Relaxed structures: ScRu2Ga2

Films of ScRu2Ga2 with (100) faces were cut to different thicknesses. Each has the bulk's composition, and bare surfaces. Indices refer to the conventional cell of the ordered crystal (P4/mbm). The in-plane lattice was held at the bulk's, and all atoms relaxed.

ScRu2Ga2 (P4/mbm), relaxed in PBEsol:
{"group": "P4/mbm", "cell": {"a": 7.049, "c": 3.0}, "sites": [["Ga", "4g", 0.1298, 0.3702, 0], ["Ru", "4h", 0.167, 0.667, 0.5], ["Sc", "2a", 0, 0, 0]]}

The (100) surface of ScRu2Ga2 (P4/mbm), 3.5 Å film, relaxed in r2SCAN:
5
Lattice="7.0741 0 0 0 3.0227 0 0 0 15.3537" pbc="T T F"
Ga 0.352 0 6.365
Ru 5.629 1.511 7.334
Sc 3.537 0 7.677
Ru 1.446 1.511 8.02
Ga 6.722 0 8.989

The (100) surface of ScRu2Ga2 (P4/mbm), 3.5 Å film, relaxed in PBEsol:
5
Lattice="7.0489 0 0 0 3.0004 0 0 0 15.3537" pbc="T T F"
Ga 0.3 0 6.329
Ru 5.608 1.5 7.391
Sc 3.524 0 7.677
Ru 1.441 1.5 7.962
Ga 6.749 0 9.025

The (100) surface of ScRu2Ga2 (P4/mbm), 7.0 Å film, relaxed in r2SCAN:
10
Lattice="7.0741 0 0 0 3.0227 0 0 0 18.8784" pbc="T T F"
Ga 0.618 0 6.58
Ru 5.73 1.511 6.949
Sc 3.648 0 7.438
Ru 1.413 1.511 8.498
Ga 6.276 0 8.843
Ga 2.739 0 10.036
Ru 4.951 1.511 10.38
Sc 0.111 0 11.44
Ru 2.193 1.511 11.93
Ga 4.155 0 12.299

The (100) surface of ScRu2Ga2 (P4/mbm), 7.0 Å film, relaxed in PBEsol:
10
Lattice="7.0489 0 0 0 3.0004 0 0 0 18.8784" pbc="T T F"
Ga 0.623 0 6.566
Ru 5.706 1.5 6.947
Sc 3.644 0 7.462
Ru 1.396 1.5 8.496
Ga 6.254 0 8.848
Ga 2.729 0 10.03
Ru 4.92 1.5 10.383
Sc 0.119 0 11.417
Ru 2.181 1.5 11.931
Ga 4.147 0 12.313

The (100) surface of ScRu2Ga2 (P4/mbm), 10.6 Å film, relaxed in r2SCAN:
15
Lattice="7.0741 0 0 0 3.0227 0 0 0 22.4031" pbc="T T F"
Ga 0.571 0 6.535
Ru 5.634 1.511 6.888
Sc 3.561 0 7.582
Ru 1.32 1.511 8.561
Ga 6.228 0 8.716
Ru 4.706 1.511 10.064
Ga 2.586 0 10.219
Sc 0 0 11.202
Ga 4.488 0 12.184
Ru 2.368 1.511 12.339
Ga 0.846 0 13.687
Ru 5.754 1.511 13.842
Sc 3.513 0 14.821
Ru 1.44 1.511 15.515
Ga 6.504 0 15.868

The (100) surface of ScRu2Ga2 (P4/mbm), 10.6 Å film, relaxed in PBEsol:
15
Lattice="7.0489 0 0 0 3.0004 0 0 0 22.4031" pbc="T T F"
Ga 0.56 0 6.529
Ru 5.596 1.5 6.882
Sc 3.546 0 7.581
Ru 1.31 1.5 8.545
Ga 6.196 0 8.725
Ru 4.711 1.5 10.111
Ga 2.579 0 10.196
Sc 0 0 11.202
Ga 4.47 0 12.207
Ru 2.338 1.5 12.292
Ga 0.853 0 13.678
Ru 5.739 1.5 13.858
Sc 3.503 0 14.822
Ru 1.453 1.5 15.521
Ga 6.489 0 15.874

The (100) surface of ScRu2Ga2 (P4/mbm), 14.1 Å film, relaxed in r2SCAN:
20
Lattice="7.0741 0 0 0 3.0227 0 0 0 25.9278" pbc="T T F"
Ga 0.647 0 6.518
Ru 5.751 1.511 6.904
Sc 3.661 0 7.553
Ru 1.385 1.511 8.508
Ga 6.333 0 8.781
Ru 4.622 1.511 9.871
Ga 2.56 0 10.157
Sc 0.081 0 11.364
Ga 4.48 0 11.972
Ru 2.313 1.511 12.296
Ru 5.85 1.511 13.632
Ga 0.943 0 13.956
Sc 3.618 0 14.564
Ga 6.097 0 15.771
Ru 1.085 1.511 16.056
Ga 2.796 0 17.146
Ru 4.922 1.511 17.419
Sc 0.124 0 18.374
Ru 2.214 1.511 19.023
Ga 4.184 0 19.41

The (100) surface of ScRu2Ga2 (P4/mbm), 14.1 Å film, relaxed in PBEsol:
20
Lattice="7.0489 0 0 0 3.0004 0 0 0 25.9278" pbc="T T F"
Ga 0.643 0 6.518
Ru 5.721 1.5 6.931
Sc 3.648 0 7.577
Ru 1.382 1.5 8.51
Ga 6.325 0 8.81
Ru 4.608 1.5 9.881
Ga 2.542 0 10.167
Sc 0.078 0 11.376
Ga 4.466 0 11.976
Ru 2.306 1.5 12.303
Ru 5.83 1.5 13.625
Ga 0.942 0 13.952
Sc 3.602 0 14.552
Ga 6.067 0 15.761
Ru 1.084 1.5 16.047
Ga 2.801 0 17.118
Ru 4.907 1.5 17.418
Sc 0.123 0 18.35
Ru 2.196 1.5 18.997
Ga 4.168 0 19.41
